Relaxed structures: Ba3IrMn2O9

In Ba3IrMn2O9, every Ir atom was replaced by Ru or Rh. Each began in the structure of Ba3IrMn2O9, and the atoms and the lattice relaxed within its symmetry.

Ba3RuMn2O9 (R3m), spin-polarized, relaxed in PBEsol (Quantum ESPRESSO):
{"group": "R3m", "cell": {"a": 5.633, "c": 21.107}, "sites": [["Ba", "3a", 0, 0, 0.0008], ["Ba", "3a", 0, 0, 0.2201], ["Ba", "3a", 0, 0, 0.7781], ["Mn", "3a", 0, 0, 0.3784], ["Mn", "3a", 0, 0, 0.6181], ["O", "9b", 0.0251, 0.5126, 0.2288], ["O", "9b", 0.167, 0.3339, 0.333], ["O", "9b", 0.183, 0.366, 0.1058], ["Ru", "3a", 0, 0, 0.5016]]}
